Relaxed structures: Na2S3

In Na2S3, a fraction x of the S atoms was replaced by Se. Every composition used one cell of 10 atoms with 6 of these sites, and the atoms and the lattice relaxed.

Na2S3 (Cmc21), relaxed in vdW-DF-cx (VASP):
{"group": "Cmc2_1", "cell": {"a": 6.89, "b": 9.03, "c": 6.728}, "sites": [["Na", "4a", 0, 0.1082, 0.6221], ["Na", "4a", 0, 0.4176, 0.8455], ["S", "4a", 0, 0.2011, 0.186], ["S", "8b", 0.2416, 0.1525, 0.0037]]}

Na2S3 (Cmc21), relaxed in r2SCAN+rVV10 (VASP):
{"group": "Cmc2_1", "cell": {"a": 6.888, "b": 8.907, "c": 6.717}, "sites": [["Na", "4a", 0, 0.111, 0.6151], ["Na", "4a", 0, 0.4167, 0.8491], ["S", "4a", 0, 0.1989, 0.1841], ["S", "8b", 0.2402, 0.1492, 0.0063]]}

Na2S3 (Cmc21), relaxed in LDA (CP2K):
{"group": "Cmc2_1", "cell": {"a": 6.745, "b": 8.924, "c": 6.518}, "sites": [["Na", "4a", 0, 0.1086, 0.6243], ["Na", "4a", 0, 0.4152, 0.846], ["S", "4a", 0, 0.1985, 0.1896], ["S", "8b", 0.2452, 0.153, 0.0006]]}

Na4SeS5 (Cm), relaxed in PBEsol (GPAW):
{"group": "Cm", "cell": {"a": 9.044, "b": 6.902, "c": 6.7, "beta": 90.63}, "sites": [["Na", "2a", 0.082, 0.5, 0.3337], ["Na", "2a", 0.104, 0, 0.6434], ["Na", "2a", 0.3924, 0.5, 0.1115], ["Na", "2a", 0.4191, 0, 0.8429], ["S", "2a", 0.2917, 0.5, 0.6781], ["S", "4b", 0.153, 0.2491, 0.9997], ["S", "4b", 0.348, 0.2569, 0.5022], ["Se", "2a", 0.2089, 0, 0.2086]]}

Na4SeS5 (Cm), relaxed in vdW-DF-cx (VASP):
{"group": "Cm", "cell": {"a": 9.062, "b": 6.969, "c": 6.756, "beta": 90.55}, "sites": [["Na", "2a", 0.0808, 0.5, 0.1564], ["Na", "2a", 0.1089, 0, 0.8899], ["Na", "2a", 0.3948, 0.5, 0.3584], ["Na", "2a", 0.4185, 0, 0.6648], ["S", "2a", 0.2085, 0, 0.3234], ["S", "4b", 0.1494, 0.2412, 0.4968], ["S", "4b", 0.3495, 0.2523, 0.9993], ["Se", "2a", 0.2906, 0.5, 0.793]]}

Na4SeS5 (Cm), relaxed in r2SCAN+rVV10 (VASP):
{"group": "Cm", "cell": {"a": 8.92, "b": 6.966, "c": 6.772, "beta": 90.53}, "sites": [["Na", "2a", 0.0804, 0.5, 0.1534], ["Na", "2a", 0.1114, 0, 0.8953], ["Na", "2a", 0.3903, 0.5, 0.3584], ["Na", "2a", 0.4191, 0, 0.6668], ["S", "2a", 0.2058, 0, 0.3254], ["S", "4b", 0.1475, 0.2398, 0.4937], ["S", "4b", 0.3523, 0.2541, 0.9974], ["Se", "2a", 0.2934, 0.5, 0.7965]]}

Na4SeS5 (Cm), relaxed in LDA (CP2K):
{"group": "Cm", "cell": {"a": 8.947, "b": 6.839, "c": 6.553, "beta": 90.6}, "sites": [["Na", "2a", 0.0831, 0.5, 0.3338], ["Na", "2a", 0.104, 0, 0.6437], ["Na", "2a", 0.3923, 0.5, 0.1129], ["Na", "2a", 0.4162, 0, 0.8433], ["S", "2a", 0.292, 0.5, 0.6807], ["S", "4b", 0.1509, 0.251, 0.9972], ["S", "4b", 0.3506, 0.256, 0.5011], ["Se", "2a", 0.2091, 0, 0.211]]}

Na2Se2S (Cmc21), relaxed in PBEsol (GPAW):
{"group": "Cmc2_1", "cell": {"a": 7.117, "b": 9.484, "c": 6.825}, "sites": [["Na", "4a", 0, 0.1017, 0.6217], ["Na", "4a", 0, 0.4036, 0.8558], ["S", "4a", 0, 0.192, 0.1932], ["Se", "8b", 0.2473, 0.3447, 0.4951]]}

Na2Se2S (Cmc21), relaxed in vdW-DF-cx (VASP):
{"group": "Cmc2_1", "cell": {"a": 7.189, "b": 9.529, "c": 6.851}, "sites": [["Na", "4a", 0, 0.1035, 0.6192], ["Na", "4a", 0, 0.4023, 0.8591], ["S", "4a", 0, 0.192, 0.192], ["Se", "8b", 0.2484, 0.349, 0.4953]]}

Na2Se2S (Cmc21), relaxed in r2SCAN+rVV10 (VASP):
{"group": "Cmc2_1", "cell": {"a": 7.195, "b": 9.421, "c": 6.851}, "sites": [["Na", "4a", 0, 0.1063, 0.6118], ["Na", "4a", 0, 0.3998, 0.8629], ["S", "4a", 0, 0.1884, 0.1896], ["Se", "8b", 0.2492, 0.1474, 0.9984]]}

Na2Se2S (Cmc21), relaxed in LDA (CP2K):
{"group": "Cmc2_1", "cell": {"a": 7.062, "b": 9.388, "c": 6.685}, "sites": [["Na", "4a", 0, 0.1034, 0.6194], ["Na", "4a", 0, 0.4007, 0.8565], ["S", "4a", 0, 0.1922, 0.1965], ["Se", "8b", 0.2461, 0.3487, 0.4944]]}

Na4Se5S (Cm), relaxed in PBEsol (GPAW):
{"group": "Cm", "cell": {"a": 9.463, "b": 7.206, "c": 6.873, "beta": 90.46}, "sites": [["Na", "2a", 0.0952, 0.5, 0.3448], ["Na", "2a", 0.0989, 0, 0.6397], ["Na", "2a", 0.3971, 0.5, 0.1106], ["Na", "2a", 0.406, 0, 0.8527], ["S", "2a", 0.2981, 0.5, 0.685], ["Se", "2a", 0.2022, 0, 0.2126], ["Se", "4b", 0.1532, 0.2561, 0.9931], ["Se", "4b", 0.3481, 0.2479, 0.4952]]}

Na4Se5S (Cm), relaxed in vdW-DF-cx (VASP):
{"group": "Cm", "cell": {"a": 9.491, "b": 7.278, "c": 6.911, "beta": 90.44}, "sites": [["Na", "2a", 0.0943, 0.5, 0.1456], ["Na", "2a", 0.1044, 0, 0.8909], ["Na", "2a", 0.3996, 0.5, 0.3628], ["Na", "2a", 0.4051, 0, 0.6523], ["S", "2a", 0.202, 0, 0.316], ["Se", "2a", 0.2971, 0.5, 0.7884], ["Se", "4b", 0.1486, 0.2506, 0.5046], ["Se", "4b", 0.3501, 0.245, 0.0065]]}

Na4Se5S (Cm), relaxed in r2SCAN+rVV10 (VASP):
{"group": "Cm", "cell": {"a": 9.364, "b": 7.276, "c": 6.96, "beta": 90.47}, "sites": [["Na", "2a", 0.0992, 0.5, 0.1452], ["Na", "2a", 0.1069, 0, 0.9018], ["Na", "2a", 0.3975, 0.5, 0.3678], ["Na", "2a", 0.3998, 0, 0.6466], ["S", "2a", 0.1969, 0, 0.3176], ["Se", "2a", 0.301, 0.5, 0.7931], ["Se", "4b", 0.1462, 0.2484, 0.5001], ["Se", "4b", 0.3532, 0.2469, 0.0028]]}

Na4Se5S (Cm), relaxed in LDA (CP2K):
{"group": "Cm", "cell": {"a": 9.346, "b": 7.165, "c": 6.735, "beta": 90.47}, "sites": [["Na", "2a", 0.0927, 0.5, 0.1498], ["Na", "2a", 0.1033, 0, 0.8873], ["Na", "2a", 0.4023, 0.5, 0.3614], ["Na", "2a", 0.4069, 0, 0.656], ["S", "2a", 0.2042, 0, 0.3105], ["Se", "2a", 0.2949, 0.5, 0.7846], ["Se", "4b", 0.1488, 0.2522, 0.5053], ["Se", "4b", 0.349, 0.243, 0.0088]]}

Na2Se3 (Cmc21), relaxed in r2SCAN (VASP):
{"group": "Cmc2_1", "cell": {"a": 7.391, "b": 9.488, "c": 7.023}, "sites": [["Na", "4a", 0, 0.1047, 0.6236], ["Na", "4a", 0, 0.406, 0.8465], ["Se", "4a", 0, 0.2053, 0.1975], ["Se", "8b", 0.2475, 0.354, 0.4967]]}

Na2Se3 (Cmc21), relaxed in vdW-DF-cx (VASP):
{"group": "Cmc2_1", "cell": {"a": 7.362, "b": 9.488, "c": 6.9}, "sites": [["Na", "4a", 0, 0.1007, 0.6295], ["Na", "4a", 0, 0.4085, 0.8422], ["Se", "4a", 0, 0.2148, 0.2048], ["Se", "8b", 0.2456, 0.3534, 0.4922]]}

Na2Se3 (Cmc21), relaxed in r2SCAN+rVV10 (VASP):
{"group": "Cmc2_1", "cell": {"a": 7.376, "b": 9.392, "c": 6.92}, "sites": [["Na", "4a", 0, 0.1068, 0.6249], ["Na", "4a", 0, 0.408, 0.8462], ["Se", "4a", 0, 0.2071, 0.1994], ["Se", "8b", 0.2479, 0.3561, 0.4952]]}

Na2Se3 (Cmc21), relaxed in LDA (CP2K):
{"group": "Cmc2_1", "cell": {"a": 7.267, "b": 9.419, "c": 6.648}, "sites": [["Na", "4a", 0, 0.0977, 0.6316], ["Na", "4a", 0, 0.4093, 0.8384], ["Se", "4a", 0, 0.2219, 0.2112], ["Se", "8b", 0.2454, 0.3563, 0.4899]]}
